Relaxed structures: BaPd2As2

The amount of Sb in BaPd2As2 was varied, by putting it in place of one As atom in cells of 30, 20 and 10 atoms. In each cell the atoms and the lattice relaxed.

BaPd2As2 (P4/mmm), relaxed in TPSS (VASP):
{"group": "P4/mmm", "cell": {"a": 4.373, "c": 5.762}, "sites": [["As", "2h", 0.5, 0.5, 0.2675], ["Ba", "1a", 0, 0, 0], ["Pd", "2e", 0, 0.5, 0.5]]}

BaPd2As2 (P4/mmm), relaxed in WC (SIESTA):
{"group": "P4/mmm", "cell": {"a": 4.355, "c": 5.635}, "sites": [["As", "2h", 0.5, 0.5, 0.2541], ["Ba", "1a", 0, 0, 0], ["Pd", "2e", 0, 0.5, 0.5]]}

Sb substituting for As in BaPd2As2 (P4/mmm), 8.33% Sb, relaxed in r2SCAN (VASP):
30
Lattice="-4.3865 4.3903 5.8581 -4.3865 -4.3903 5.8581 8.7765 -4.3903 5.8611" pbc="T T T"
Pd -2.186 -0.001 2.93
As -2.206 -2.195 4.237
As 2.198 -2.195 4.234
As -2.191 2.195 4.266
Ba -0.05 -4.333 5.898
Ba 4.446 -4.339 5.899
Ba -0.05 -0.057 5.898
As -2.214 -2.195 7.439
As -2.195 2.195 7.437
As 2.226 -2.195 7.456
Pd 0.028 -2.195 8.749
Pd -2.205 -4.414 8.751
Pd 2.199 -4.392 8.78
Pd -4.414 -2.195 8.764
Pd 4.394 -2.195 8.812
Pd -6.572 0.001 8.788
Pd -2.205 0.024 8.751
Pd 2.199 0.001 8.78
Pd -4.389 2.195 8.781
As 2.201 -6.585 10.122
As 2.19 -2.195 10.102
Sb -2.186 -2.195 10.252
Ba 4.385 -4.392 11.707
Ba 0.06 -4.442 11.757
As 2.19 -6.585 13.331
As -2.192 -2.195 13.322
As 2.2 -2.195 13.313
Pd -4.383 -2.195 14.628
Pd 0.001 -2.195 14.627
Ba -0.001 -4.389 17.565

Sb substituting for As in BaPd2As2 (P4/mmm), 8.33% Sb, relaxed in PBEsol (VASP):
30
Lattice="-4.3444 4.3445 5.6708 -4.3444 -4.3445 5.6708 8.6829 -4.3445 5.6667" pbc="T T T"
Pd -2.167 -0.001 2.837
As -2.179 -2.172 4.177
As 2.175 -2.172 4.166
As -2.164 2.172 4.191
Ba -0.042 -4.295 5.702
Ba 4.386 -4.303 5.705
Ba -0.042 -0.049 5.702
As -2.193 -2.172 7.121
As 2.197 -2.172 7.145
As -2.179 2.172 7.125
Pd 4.339 -6.517 8.503
Pd -2.182 -4.371 8.461
Pd 2.171 -4.345 8.504
Pd -4.376 -2.172 8.465
Pd 0.027 -2.172 8.462
Pd 4.344 -2.172 8.521
Pd -6.512 0.001 8.508
Pd -2.182 0.027 8.461
Pd 2.171 0.001 8.504
Pd -4.348 2.172 8.501
As 2.163 -2.172 9.846
As 2.17 -6.517 9.874
Sb -2.171 -2.172 9.96
Ba 4.333 -4.339 11.327
Ba 4.333 -0.006 11.327
Ba 0.042 -4.386 11.376
As 2.155 -6.517 12.822
As -2.176 -2.172 12.846
As 2.166 -2.172 12.819
Pd -4.347 -2.172 14.166

Sb substituting for As in BaPd2As2 (P4/mmm), 12.5% Sb, relaxed in r2SCAN (VASP):
{"group": "I4mm", "cell": {"a": 8.79, "c": 11.761}, "sites": [["As", "2a", 0, 0, 0.113], ["As", "2a", 0, 0, 0.386], ["As", "2a", 0, 0, 0.8867], ["As", "4b", 0, 0.5, 0.1108], ["As", "4b", 0, 0.5, 0.3853], ["Ba", "8c", 0.2443, 0.2443, 0.253], ["Pd", "8d", 0, 0.2498, 0.9988], ["Pd", "8d", 0, 0.2528, 0.4975], ["Sb", "2a", 0, 0, 0.6254]]}

Sb substituting for As in BaPd2As2 (P4/mmm), 12.5% Sb, relaxed in PBEsol (VASP):
{"group": "I4mm", "cell": {"a": 8.703, "c": 11.378}, "sites": [["As", "2a", 0, 0, 0.1206], ["As", "2a", 0, 0, 0.3788], ["As", "2a", 0, 0, 0.8826], ["As", "4b", 0, 0.5, 0.1167], ["As", "4b", 0, 0.5, 0.3795], ["Ba", "8c", 0.2454, 0.2454, 0.2527], ["Pd", "8d", 0, 0.2496, 0.9998], ["Pd", "8d", 0, 0.2529, 0.4968], ["Sb", "2a", 0, 0, 0.629]]}

Sb substituting for As in BaPd2As2 (P4/mmm), 25% Sb, relaxed in r2SCAN (VASP):
10
Lattice="-4.424 4.424 0 -4.424 -4.424 0 4.424 0 5.9316" pbc="T T T"
Ba -4.424 0 0.089
Ba 0 0 0.089
As -2.212 -2.212 1.597
As -2.212 2.212 1.611
Pd -4.451 -2.212 2.919
Pd -6.636 -0.027 2.919
Pd -2.212 0.027 2.919
Pd -4.397 2.212 2.919
As -2.212 2.212 4.273
Sb -2.212 -2.212 4.393

Sb substituting for As in BaPd2As2 (P4/mmm), 25% Sb, relaxed in PBEsol (VASP):
10
Lattice="-4.3748 4.3748 0 -4.3748 -4.3748 0 4.3748 0 5.7607" pbc="T T T"
Ba -4.375 0 0.076
Ba 0 0 0.076
As -2.187 -2.187 1.49
As -2.187 2.187 1.514
Pd -4.403 -2.187 2.837
Pd -6.562 -0.028 2.837
Pd -2.187 0.028 2.837
Pd -4.347 2.187 2.837
As -2.187 2.187 4.224
Sb -2.187 -2.187 4.314

Sb substituting for As in BaPd2As2 (P4/mmm), 25% Sb, relaxed in TPSS (VASP):
10
Lattice="-4.4189 4.4189 0 -4.4189 -4.4189 0 4.4189 0 5.8633" pbc="T T T"
Ba -4.419 0 0.084
Ba 0 0 0.084
As -2.209 -2.209 1.542
As -2.209 2.209 1.56
Pd -4.446 -2.209 2.889
Pd -6.628 -0.027 2.889
Pd -2.209 0.027 2.889
Pd -4.392 2.209 2.889
As -2.209 2.209 4.266
Sb -2.209 -2.209 4.361

Sb substituting for As in BaPd2As2 (P4/mmm), 25% Sb, relaxed in WC (SIESTA):
10
Lattice="-4.405 4.405 0 -4.405 -4.405 0 4.405 0 5.7687" pbc="T T T"
Ba -4.405 0 0.083
Ba 0 0 0.083
As -2.202 -2.202 1.456
As -2.202 2.202 1.479
Pd -2.202 0.031 2.842
Pd -4.374 2.202 2.842
Pd -0.031 2.202 2.842
Pd -2.202 4.374 2.842
Sb -2.202 -2.202 4.337
As -2.202 2.202 4.266
